BaCaPb (P4/nmm)

The starting structure is a calculated one from the Alexandria database (agm003611032).

Method
r2SCAN: meta-GGA DFT (our DFT code), gave the structure
HSE06: hybrid DFT (our DFT code), at the r2SCAN geometry
PBEsol: plane-wave DFT (our DFT code), relaxed for itself
SevenNet-0: machine-learned potential, relaxed for itself

Computing times, on virtual CPUs of a shared AMD EPYC server
Method | k-points | One run
r2SCAN (our DFT code) | 5×5×3 | 24 s on 1 CPU
r2SCAN (VASP) | 5×5×3 | not given
PBEsol (our DFT code) | 5×5×3 | 14 s on 1 CPU
r2SCAN+rVV10 (our DFT code) | 5×5×3 | 16 s on 1 CPU
TASK (VASP) | 5×5×3 | not given
HSE06 (our DFT code) | 3×3×2 | 46 s on 1 CPU
HISS (our DFT code) | 3×3×2 | 43 s on 1 CPU
SevenNet-0 | n/a | under 1 s on 1 CPU
One run is the wall time to compute the 6-atom cell from scratch, at fixed geometry with those k-points, plus any analysis of its bands, orbitals and charges, which differs between methods.

Spin-orbit coupling is left out of the properties listed below, though the crystal holds Pb.

Properties
Property | Method and value
Band gap (eV) | r2SCAN gives 0.46, HSE06 gives 0.63, PBEsol gives 0.08
Formation energy (eV/atom) | r2SCAN gives −0.779, PBEsol gives −0.621, SevenNet-0 gives −0.622
Volume per atom (Å³) | r2SCAN gives 39.78, PBEsol gives 38.27, SevenNet-0 gives 40.38
Bulk modulus (GPa) | PBEsol gives 27, SevenNet-0 gives 25
Harmonic-mean electron mass (m_e) | r2SCAN gives 0.176
Harmonic-mean hole mass (m_e) | r2SCAN gives 0.35
Shear modulus (GPa) | PBEsol gives 15, SevenNet-0 gives 9
Debye temperature from elasticity (K) | PBEsol gives 163, SevenNet-0 gives 130

In r2SCAN the gap is direct; the valence edge is mainly Pb p; the conduction edge is mainly Ba d. TASK in the program VASP disagrees on the band gap, giving 1.10 eV.

Stability
At 0 K, PBEsol finds no imaginary vibration at the zone centre.

Structure
The crystal is tetragonal (P4/nmm). Its primitive cell in JSON:
{"lattice_angstrom": [[5.3138, 0.0, 0.0], [0.0, 5.3138, 0.0], [0.0, 0.0, 8.4523]], "species": ["Ca", "Ca", "Ba", "Ba", "Pb", "Pb"], "fractional": [[0.0, 0.0, 0.0], [0.5, 0.5, 0.0], [0.5, 0.0, 0.3555], [0.0, 0.5, 0.6445], [0.5, 0.0, 0.7749], [0.0, 0.5, 0.2251]]}